Relaxed structures: Ti5Ru4Cu

Films of Ti5Ru4Cu were cut with (110) or (101) faces. Each has the bulk's composition, and bare surfaces. Indices refer to the conventional cell of the ordered crystal (P4/m). On the cubic axes of the simpler crystal in which Cu and Ru aren't told apart, (110) is of the type {310} and (101) is of the type {521}. The in-plane lattice was held at the bulk's, and all atoms relaxed.

Ti5Ru4Cu (P4/m), relaxed in PBEsol:
{"group": "P4/m", "cell": {"a": 6.795, "c": 3.054}, "sites": [["Cu", "1b", 0, 0, 0.5], ["Ru", "4k", 0.1995, 0.3995, 0.5], ["Ti", "1c", 0.5, 0.5, 0], ["Ti", "4j", 0.0999, 0.7, 0]]}

The (110) surface of Ti5Ru4Cu (P4/m), 14.4 Å film, relaxed in r2SCAN:
30
Lattice="3.0754 0 0 0 9.6723 0 0 0 26.4634" pbc="T T F"
Ti 0 6.013 6.561
Ru 1.538 1.016 6.686
Ti 0 2.818 7.37
Ru 1.538 7.609 7.443
Ti 0 9.642 8.349
Cu 1.538 4.777 8.377
Ru 1.538 1.953 9.372
Ti 0 6.769 9.393
Ti 0 3.862 10.321
Ru 1.538 8.72 10.367
Ti 0 0.975 11.296
Ru 1.538 5.796 11.294
Ru 1.538 2.895 12.262
Ti 0 7.739 12.268
Cu 1.538 0 13.232
Ti 0 4.836 13.232
Ti 0 1.933 14.196
Ru 1.538 6.777 14.202
Ru 1.538 3.877 15.169
Ti 0 8.697 15.167
Ru 1.538 0.952 16.096
Ti 0 5.81 16.143
Ti 0 2.903 17.071
Ru 1.538 7.719 17.091
Ti 0 0.03 18.115
Cu 1.538 4.895 18.086
Ru 1.538 2.063 19.02
Ti 0 6.854 19.093
Ru 1.538 8.656 19.778
Ti 0 3.659 19.902

The (110) surface of Ti5Ru4Cu (P4/m), 14.4 Å film, relaxed in PBEsol:
30
Lattice="3.0543 0 0 0 9.6093 0 0 0 26.4634" pbc="T T F"
Ti 0 5.978 6.608
Ru 1.527 0.997 6.732
Ti 0 2.8 7.399
Ru 1.527 7.575 7.475
Cu 1.527 4.746 8.406
Ti 0 9.577 8.389
Ru 1.527 1.941 9.394
Ti 0 6.725 9.422
Ti 0 3.838 10.342
Ru 1.527 8.662 10.385
Ti 0 0.972 11.307
Ru 1.527 5.759 11.308
Ru 1.527 2.876 12.265
Ti 0 7.684 12.274
Cu 1.527 0 13.232
Ti 0 4.805 13.232
Ti 0 1.925 14.189
Ru 1.527 6.733 14.199
Ru 1.527 3.85 15.155
Ti 0 8.638 15.156
Ru 1.527 0.947 16.078
Ti 0 5.772 16.122
Ti 0 2.884 17.042
Ru 1.527 7.668 17.069
Ti 0 0.032 18.074
Cu 1.527 4.864 18.057
Ru 1.527 2.034 18.988
Ti 0 6.809 19.065
Ru 1.527 8.612 19.731
Ti 0 3.631 19.856

The (101) surface of Ti5Ru4Cu (P4/m), 11.1 Å film, relaxed in r2SCAN:
40
Lattice="6.8393 0 0 0 7.499 0 0 0 23.5863" pbc="T T F"
Ti 2.256 0.558 6.621
Ru 5.439 4.315 6.713
Ti 6.05 1.973 7.082
Ru 2.708 5.73 7.229
Ti 3.401 3.219 7.597
Cu 0.007 6.957 7.676
Ti 0.676 4.376 8.024
Ru 4.101 0.727 8.162
Ru 1.35 1.851 8.638
Ti 4.78 5.648 8.658
Ru 5.476 3.125 9.302
Ti 2.055 6.831 9.259
Ti 6.156 0.62 9.844
Ru 2.727 4.34 9.847
Cu 6.829 5.609 10.325
Ti 3.409 1.86 10.397
Ti 0.68 3.122 10.94
Ru 4.117 6.85 10.952
Ru 1.36 0.601 11.507
Ti 4.796 4.36 11.517
Ru 5.479 1.856 12.08
Ti 2.043 5.596 12.07
Ru 2.722 3.105 12.634
Ti 6.16 6.834 12.646
Ti 3.431 0.597 13.189
Cu 0.01 4.347 13.261
Ti 0.683 1.837 13.743
Ru 4.113 5.616 13.739
Ti 4.784 3.125 14.327
Ru 1.364 6.831 14.284
Ru 5.489 0.606 14.948
Ti 2.059 4.308 14.928
Ru 2.738 1.73 15.425
Ti 6.164 5.58 15.562
Cu 6.832 2.999 15.911
Ti 3.438 6.737 15.99
Ru 4.132 4.226 16.357
Ti 0.789 0.484 16.505
Ru 1.4 5.641 16.874
Ti 4.584 1.899 16.965

The (101) surface of Ti5Ru4Cu (P4/m), 11.1 Å film, relaxed in PBEsol:
40
Lattice="6.7948 0 0 0 7.4497 0 0 0 23.5863" pbc="T T F"
Ti 2.238 0.563 6.649
Ru 5.407 4.315 6.753
Ti 6.021 1.974 7.109
Ru 2.698 5.701 7.247
Ti 3.379 3.199 7.625
Cu 6.791 6.908 7.688
Ti 0.676 4.355 8.052
Ru 4.079 0.721 8.183
Ru 1.34 1.843 8.661
Ti 4.746 5.613 8.691
Ru 5.441 3.106 9.316
Ti 2.04 6.797 9.276
Ti 6.114 0.62 9.856
Ru 2.705 4.315 9.855
Cu 6.787 5.566 10.344
Ti 3.386 1.848 10.407
Ti 0.676 3.095 10.946
Ru 4.088 6.806 10.958
Ru 1.351 0.597 11.509
Ti 4.76 4.329 11.522
Ru 5.444 1.844 12.077
Ti 2.035 5.562 12.065
Ru 2.707 3.085 12.628
Ti 6.119 6.795 12.641
Ti 3.409 0.593 13.18
Cu 0.007 4.324 13.243
Ti 0.681 1.821 13.731
Ru 4.089 5.575 13.732
Ti 4.755 3.094 14.311
Ru 1.354 6.784 14.271
Ru 5.454 0.597 14.925
Ti 2.049 4.277 14.896
Ru 2.716 1.719 15.404
Ti 6.119 5.536 15.534
Cu 0.004 2.982 15.899
Ti 3.415 6.692 15.961
Ru 4.097 4.19 16.339
Ti 0.774 0.467 16.477
Ru 1.388 5.576 16.833
Ti 4.557 1.878 16.937
